Relaxed structures: La4Ti3O12

Biaxial strain was applied to La4Ti3O12 in the (0001) plane. Positive strain is tensile. The atoms and the rest of the lattice relaxed, so that the only stress is the imposed one.

La4Ti3O12 (R-3), -0.8% biaxial strain in the (0001) plane, relaxed in r2SCAN (VASP):
{"group": "R-3", "cell": {"a": 5.521, "c": 26.37}, "sites": [["La", "6c", 0, 0, 0.1344], ["La", "6c", 0, 0, 0.2874], ["O", "18f", 0, 0.5573, 0.2921], ["O", "18f", 0.0073, 0.4379, 0.8777], ["Ti", "3a", 0, 0, 0], ["Ti", "6c", 0, 0, 0.4241]]}

La4Ti3O12 (R-3), -0.8% biaxial strain in the (0001) plane, relaxed in PBEsol (VASP):
{"group": "R-3", "cell": {"a": 5.488, "c": 26.112}, "sites": [["La", "6c", 0, 0, 0.1342], ["La", "6c", 0, 0, 0.2874], ["O", "18f", 0.0007, 0.5581, 0.292], ["O", "18f", 0.0093, 0.4386, 0.8773], ["Ti", "3a", 0, 0, 0], ["Ti", "6c", 0, 0, 0.4245]]}

La4Ti3O12 (R-3), +0.8% biaxial strain in the (0001) plane, relaxed in r2SCAN (VASP):
{"group": "R-3", "cell": {"a": 5.61, "c": 26.038}, "sites": [["La", "6c", 0, 0, 0.1342], ["La", "6c", 0, 0, 0.2874], ["O", "18f", 0.0015, 0.5625, 0.708], ["O", "18f", 0.0053, 0.5725, 0.8778], ["Ti", "3a", 0, 0, 0], ["Ti", "6c", 0, 0, 0.4245]]}

La4Ti3O12 (R-3), +0.8% biaxial strain in the (0001) plane, relaxed in PBEsol (VASP):
{"group": "R-3", "cell": {"a": 5.576, "c": 25.772}, "sites": [["La", "6c", 0, 0, 0.1339], ["La", "6c", 0, 0, 0.2874], ["O", "18f", 0.0008, 0.4381, 0.7081], ["O", "18f", 0.0072, 0.4333, 0.8774], ["Ti", "3a", 0, 0, 0], ["Ti", "6c", 0, 0, 0.4249]]}

La4Ti3O12 (R-3), +1.6% biaxial strain in the (0001) plane, relaxed in r2SCAN (VASP):
{"group": "R-3", "cell": {"a": 5.654, "c": 25.882}, "sites": [["La", "6c", 0, 0, 0.134], ["La", "6c", 0, 0, 0.2874], ["O", "18f", 0.0024, 0.565, 0.7081], ["O", "18f", 0.0042, 0.5737, 0.8778], ["Ti", "3a", 0, 0, 0], ["Ti", "6c", 0, 0, 0.4248]]}

La4Ti3O12 (R-3), +1.6% biaxial strain in the (0001) plane, relaxed in PBEsol (VASP):
{"group": "R-3", "cell": {"a": 5.62, "c": 25.612}, "sites": [["La", "6c", 0, 0, 0.1338], ["La", "6c", 0, 0, 0.2874], ["O", "18f", 0.0016, 0.4364, 0.7082], ["O", "18f", 0.0061, 0.4309, 0.8775], ["Ti", "3a", 0, 0, 0], ["Ti", "6c", 0, 0, 0.4251]]}

La4Ti3O12 (R-3), +1.6% biaxial strain in the (0001) plane, other dimensions held, relaxed in r2SCAN (VASP):
{"group": "R-3", "cell": {"a": 5.654, "c": 26.201}, "sites": [["La", "6c", 0, 0, 0.1342], ["La", "6c", 0, 0, 0.2874], ["O", "18f", 0.0024, 0.5654, 0.7079], ["O", "18f", 0.0031, 0.5741, 0.8781], ["Ti", "3a", 0, 0, 0], ["Ti", "6c", 0, 0, 0.4243]]}

La4Ti3O12 (R-3), +1.6% biaxial strain in the (0001) plane, other dimensions held, relaxed in PBEsol (VASP):
{"group": "R-3", "cell": {"a": 5.62, "c": 25.939}, "sites": [["La", "6c", 0, 0, 0.134], ["La", "6c", 0, 0, 0.2874], ["O", "18f", 0.0017, 0.4361, 0.708], ["O", "18f", 0.0051, 0.4296, 0.8778], ["Ti", "3a", 0, 0, 0], ["Ti", "6c", 0, 0, 0.4246]]}
